Relaxed structures: Pu2Ni2Sn

Films of Pu2Ni2Sn with (100) faces were cut to different thicknesses. Each has the bulk's composition, and bare surfaces. Indices refer to the conventional cell of the ordered crystal (P4/mbm). The in-plane lattice was held at the bulk's, and all atoms relaxed.

Pu2Ni2Sn (P4/mbm), spin-polarized, not the ground state, relaxed in PBEsol:
{"group": "P4/mbm", "cell": {"a": 7.018, "c": 3.814}, "sites": [["Ni", "4g", 0.1242, 0.6242, 0], ["Pu", "4h", 0.1745, 0.3255, 0.5], ["Sn", "2a", 0, 0, 0]]}

Pu2Ni2Sn (P4/mbm), spin-polarized, not the ground state, relaxed in r2SCAN:
{"group": "P4/mbm", "cell": {"a": 7.316, "c": 3.747}, "sites": [["Ni", "4g", 0.1201, 0.6201, 0], ["Pu", "4h", 0.1797, 0.3203, 0.5], ["Sn", "2a", 0, 0, 0]]}

The (100) surface of Pu2Ni2Sn (P4/mbm), 3.5 Å film, spin-polarized, not the ground state, relaxed in PBEsol:
5
Lattice="7.0181 0 0 0 3.8143 0 0 0 15.4486" pbc="T T F"
Pu 2.461 1.907 6.432
Ni 4.569 0 7.225
Sn 0 0 7.724
Ni 2.449 0 8.223
Pu 4.557 1.907 9.016

The (100) surface of Pu2Ni2Sn (P4/mbm), 3.5 Å film, spin-polarized, not the ground state, relaxed in r2SCAN:
5
Lattice="7.3162 0 0 0 3.747 0 0 0 15.4486" pbc="T T F"
Pu 2.656 1.873 6.292
Ni 4.817 0 7.363
Sn 0 0 7.724
Ni 2.499 0 8.085
Pu 4.66 1.873 9.157

The (100) surface of Pu2Ni2Sn (P4/mbm), 7.0 Å film, spin-polarized, not the ground state, relaxed in PBEsol:
10
Lattice="7.0181 0 0 0 3.8143 0 0 0 18.9577" pbc="T T F"
Pu 2.4 1.907 6.622
Ni 4.378 0 7.121
Sn 6.976 0 7.594
Ni 2.574 0 8.685
Pu 4.727 1.907 8.98
Pu 1.218 1.907 9.977
Ni 6.083 0 10.273
Sn 3.467 0 11.364
Ni 0.869 0 11.836
Pu 5.909 1.907 12.336

The (100) surface of Pu2Ni2Sn (P4/mbm), 10.5 Å film, spin-polarized, not the ground state, relaxed in PBEsol:
15
Lattice="7.0181 0 0 0 3.8143 0 0 0 22.4667" pbc="T T F"
Pu 2.477 1.907 6.606
Ni 4.459 0 7.127
Sn 0.035 0 7.618
Ni 2.608 0 8.626
Pu 4.816 1.907 8.98
Pu 1.223 1.907 10.011
Ni 6.181 0 10.322
Sn 3.509 0 11.233
Ni 0.837 0 12.145
Pu 5.795 1.907 12.456
Pu 2.203 1.907 13.487
Ni 4.41 0 13.841
Sn 6.983 0 14.849
Ni 2.559 0 15.34
Pu 4.541 1.907 15.861
